Relaxed structures: Mg3Zn2Sn

In Mg3Zn2Sn, every Mg atom was replaced by Al, Cd or In. Each began in the structure of Mg3Zn2Sn, and the atoms and the lattice relaxed within its symmetry.

Mg3Zn2Sn (P4/mmm), relaxed in r2SCAN (our DFT code) (doubtful: the k-mesh, or the interpolation on it, may be too coarse):
{"group": "P4/mmm", "cell": {"a": 3.259, "c": 11.01}, "sites": [["Mg", "1a", 0, 0, 0], ["Mg", "2g", 0, 0, 0.2983], ["Sn", "1d", 0.5, 0.5, 0.5], ["Zn", "2h", 0.5, 0.5, 0.148]]}

Mg3Zn2Sn (P4/mmm), relaxed in PBEsol (our DFT code) (doubtful: the k-mesh, or the interpolation on it, may be too coarse):
{"group": "P4/mmm", "cell": {"a": 3.248, "c": 11.004}, "sites": [["Mg", "1a", 0, 0, 0], ["Mg", "2g", 0, 0, 0.2993], ["Sn", "1d", 0.5, 0.5, 0.5], ["Zn", "2h", 0.5, 0.5, 0.1487]]}

Mg3Zn2Sn (P4/mmm), relaxed in SOGGA (VASP) (doubtful: the k-mesh, or the interpolation on it, may be too coarse):
{"group": "P4/mmm", "cell": {"a": 3.235, "c": 10.984}, "sites": [["Mg", "1a", 0, 0, 0], ["Mg", "2g", 0, 0, 0.3001], ["Sn", "1d", 0.5, 0.5, 0.5], ["Zn", "2h", 0.5, 0.5, 0.1489]]}

Mg3Zn2Sn (P4/mmm), relaxed in r2SCAN+SOC (our DFT code) (doubtful: the k-mesh, or the interpolation on it, may be too coarse):
{"group": "P4/mmm", "cell": {"a": 3.257, "c": 11.018}, "sites": [["Mg", "1a", 0, 0, 0], ["Mg", "2g", 0, 0, 0.2982], ["Sn", "1d", 0.5, 0.5, 0.5], ["Zn", "2h", 0.5, 0.5, 0.1479]]}

Mg3Zn2Sn (P4/mmm), relaxed in HSE06 (our DFT code) (doubtful: the k-mesh, or the interpolation on it, may be too coarse):
{"group": "P4/mmm", "cell": {"a": 3.356, "c": 10.642}, "sites": [["Mg", "1a", 0, 0, 0], ["Mg", "2g", 0, 0, 0.3068], ["Sn", "1d", 0.5, 0.5, 0.5], ["Zn", "2h", 0.5, 0.5, 0.1495]]}

Al3Zn2Sn (P4/mmm), unstable to distortion according to a learned potential, relaxed in PBEsol (our DFT code) (doubtful: the k-mesh, or the interpolation on it, may be too coarse):
{"group": "P4/mmm", "cell": {"a": 2.981, "c": 11.806}, "sites": [["Al", "1a", 0, 0, 0], ["Al", "2g", 0, 0, 0.2999], ["Sn", "1d", 0.5, 0.5, 0.5], ["Zn", "2h", 0.5, 0.5, 0.1508]]}

Al3Zn2Sn (P4/mmm), unstable to distortion according to a learned potential, relaxed in SOGGA (VASP) (doubtful: the k-mesh, or the interpolation on it, may be too coarse):
{"group": "P4/mmm", "cell": {"a": 2.968, "c": 11.733}, "sites": [["Al", "1a", 0, 0, 0], ["Al", "2g", 0, 0, 0.3011], ["Sn", "1d", 0.5, 0.5, 0.5], ["Zn", "2h", 0.5, 0.5, 0.1512]]}

Al3Zn2Sn (P4/mmm), unstable to distortion according to a learned potential, relaxed in r2SCAN+SOC (our DFT code) (doubtful: the k-mesh, or the interpolation on it, may be too coarse):
{"group": "P4/mmm", "cell": {"a": 2.973, "c": 11.869}, "sites": [["Al", "1a", 0, 0, 0], ["Al", "2g", 0, 0, 0.2997], ["Sn", "1d", 0.5, 0.5, 0.5], ["Zn", "2h", 0.5, 0.5, 0.1507]]}

Al3Zn2Sn (P4/mmm), unstable to distortion according to a learned potential, relaxed in HSE06 (our DFT code) (doubtful: the k-mesh, or the interpolation on it, may be too coarse):
{"group": "P4/mmm", "cell": {"a": 2.95, "c": 12.544}, "sites": [["Al", "1a", 0, 0, 0], ["Al", "2g", 0, 0, 0.3005], ["Sn", "1d", 0.5, 0.5, 0.5], ["Zn", "2h", 0.5, 0.5, 0.151]]}

Cd3Zn2Sn (P4/mmm), unstable to distortion according to a learned potential, relaxed in PBEsol (our DFT code) (doubtful: the k-mesh, or the interpolation on it, may be too coarse):
{"group": "P4/mmm", "cell": {"a": 3.083, "c": 12.506}, "sites": [["Cd", "1a", 0, 0, 0], ["Cd", "2g", 0, 0, 0.301], ["Sn", "1d", 0.5, 0.5, 0.5], ["Zn", "2h", 0.5, 0.5, 0.1513]]}

Cd3Zn2Sn (P4/mmm), unstable to distortion according to a learned potential, relaxed in SOGGA (VASP) (doubtful: the k-mesh, or the interpolation on it, may be too coarse):
{"group": "P4/mmm", "cell": {"a": 3.067, "c": 12.414}, "sites": [["Cd", "1a", 0, 0, 0], ["Cd", "2g", 0, 0, 0.3016], ["Sn", "1d", 0.5, 0.5, 0.5], ["Zn", "2h", 0.5, 0.5, 0.1516]]}

Cd3Zn2Sn (P4/mmm), unstable to distortion according to a learned potential, relaxed in r2SCAN+SOC (our DFT code) (doubtful: the k-mesh, or the interpolation on it, may be too coarse):
{"group": "P4/mmm", "cell": {"a": 3.103, "c": 12.682}, "sites": [["Cd", "1a", 0, 0, 0], ["Cd", "2g", 0, 0, 0.2994], ["Sn", "1d", 0.5, 0.5, 0.5], ["Zn", "2h", 0.5, 0.5, 0.1509]]}

Cd3Zn2Sn (P4/mmm), unstable to distortion according to a learned potential, relaxed in HSE06 (our DFT code) (doubtful: the k-mesh, or the interpolation on it, may be too coarse):
{"group": "P4/mmm", "cell": {"a": 3.098, "c": 13.09}, "sites": [["Cd", "1a", 0, 0, 0], ["Cd", "2g", 0, 0, 0.3038], ["Sn", "1d", 0.5, 0.5, 0.5], ["Zn", "2h", 0.5, 0.5, 0.1529]]}

In3Zn2Sn (P4/mmm), unstable to distortion according to a learned potential, relaxed in PBEsol (our DFT code):
{"group": "P4/mmm", "cell": {"a": 3.235, "c": 12.629}, "sites": [["In", "1a", 0, 0, 0], ["In", "2g", 0, 0, 0.3046], ["Sn", "1d", 0.5, 0.5, 0.5], ["Zn", "2h", 0.5, 0.5, 0.1526]]}

In3Zn2Sn (P4/mmm), unstable to distortion according to a learned potential, relaxed in SOGGA (VASP):
{"group": "P4/mmm", "cell": {"a": 3.204, "c": 12.595}, "sites": [["In", "1a", 0, 0, 0], ["In", "2g", 0, 0, 0.305], ["Sn", "1d", 0.5, 0.5, 0.5], ["Zn", "2h", 0.5, 0.5, 0.1528]]}

In3Zn2Sn (P4/mmm), unstable to distortion according to a learned potential, relaxed in r2SCAN+SOC (our DFT code):
{"group": "P4/mmm", "cell": {"a": 3.243, "c": 12.82}, "sites": [["In", "1a", 0, 0, 0], ["In", "2g", 0, 0, 0.3037], ["Sn", "1d", 0.5, 0.5, 0.5], ["Zn", "2h", 0.5, 0.5, 0.1523]]}

In3Zn2Sn (P4/mmm), held on the lattice of Mg3Zn2Sn, relaxed in r2SCAN (our DFT code) (doubtful: the k-mesh, or the interpolation on it, may be too coarse):
{"group": "P4/mmm", "cell": {"a": 3.259, "c": 11.009}, "sites": [["In", "1a", 0, 0, 0], ["In", "2g", 0, 0, 0.3032], ["Sn", "1d", 0.5, 0.5, 0.5], ["Zn", "2h", 0.5, 0.5, 0.1528]]}

In3Zn2Sn (P4/mmm), held on the lattice of Mg3Zn2Sn, relaxed in PBEsol (our DFT code) (doubtful: the k-mesh, or the interpolation on it, may be too coarse):
{"group": "P4/mmm", "cell": {"a": 3.248, "c": 11.004}, "sites": [["In", "1a", 0, 0, 0], ["In", "2g", 0, 0, 0.304], ["Sn", "1d", 0.5, 0.5, 0.5], ["Zn", "2h", 0.5, 0.5, 0.1534]]}

In3Zn2Sn (P4/mmm), held on the lattice of Mg3Zn2Sn, relaxed in SOGGA (VASP) (doubtful: the k-mesh, or the interpolation on it, may be too coarse):
{"group": "P4/mmm", "cell": {"a": 3.235, "c": 10.987}, "sites": [["In", "1a", 0, 0, 0], ["In", "2g", 0, 0, 0.3042], ["Sn", "1d", 0.5, 0.5, 0.5], ["Zn", "2h", 0.5, 0.5, 0.1533]]}

In3Zn2Sn (P4/mmm), held on the lattice of Mg3Zn2Sn, relaxed in r2SCAN+SOC (our DFT code) (doubtful: the k-mesh, or the interpolation on it, may be too coarse):
{"group": "P4/mmm", "cell": {"a": 3.257, "c": 11.018}, "sites": [["In", "1a", 0, 0, 0], ["In", "2g", 0, 0, 0.3033], ["Sn", "1d", 0.5, 0.5, 0.5], ["Zn", "2h", 0.5, 0.5, 0.1528]]}

In3Zn2Sn (P4/mmm), held on the lattice of Mg3Zn2Sn, relaxed in HSE06 (our DFT code) (doubtful: the k-mesh, or the interpolation on it, may be too coarse):
{"group": "P4/mmm", "cell": {"a": 3.356, "c": 10.642}, "sites": [["In", "1a", 0, 0, 0], ["In", "2g", 0, 0, 0.3049], ["Sn", "1d", 0.5, 0.5, 0.5], ["Zn", "2h", 0.5, 0.5, 0.1495]]}
